Computed properties of CsScBr3 (Pm-3m)

The starting structure is that of CsInBr3 (P4mm), with In replaced by Sc.

VASP relaxed the cell in PBEsol, with PBE PAW potentials (Sc_sv, Br, Cs_sv), a 450 eV cutoff, Gaussian smearing of 0.1 eV. A copy was also relaxed with the machine-learned potential PET-MAD-S 1.6, SCAN (GPAW) and PBE (GPAW).

Computing times, on virtual CPUs of a shared server
Method | k-points | One run
PBEsol (VASP) | 7×7×7 | not given
PBE (GPAW) | 7×7×7 | 69 s on 2 CPUs
SCAN (GPAW) | 7×7×7 | 3.8 min on 2 CPUs
PET-MAD-S 1.6 | n/a | under 1 s on 1 CPU
One run is the wall time to compute the 5-atom cell from scratch, at fixed geometry with those k-points, plus any analysis of its bands, orbitals and charges, which differs between methods.

The density of states is a broadened average over interpolated bands, and can be 20% or more from the value at the Fermi level itself. The formation energy's elemental references include the Br2 molecule.

{"space_group": "Pm-3m (No. 221)", "abc_angstrom": [5.355, 5.355, 5.355], "angles": [90, 90, 90], "sites": [["Sc", "1a", 0, 0, 0], ["Br", "3d", 0, 0, 0.5], ["Cs", "1b", 0.5, 0.5, 0.5]]}

Property | Method and value
Formation energy (eV/atom) | PBEsol gives −1.774, PET-MAD-S 1.6 gives −1.959, SCAN gives −1.962, PBE gives −1.704
Volume per atom (Å³) | PBEsol gives 30.71, PET-MAD-S 1.6 gives 32.07, SCAN gives 32.00, PBE gives 32.93
Bulk modulus (GPa) | PBEsol gives 33, PET-MAD-S 1.6 gives 30
Density of states within 0.4 eV of E_F (states/eV per atom) | PBEsol gives 0.53, SCAN gives 0.58, PBE gives 0.62
Shear modulus (GPa) | PBEsol gives 17, PET-MAD-S 1.6 gives 16

It has no band gap in PBEsol, and the states at the Fermi level are mainly Sc d.

At 0 K, PBEsol finds no imaginary vibration at the zone centre.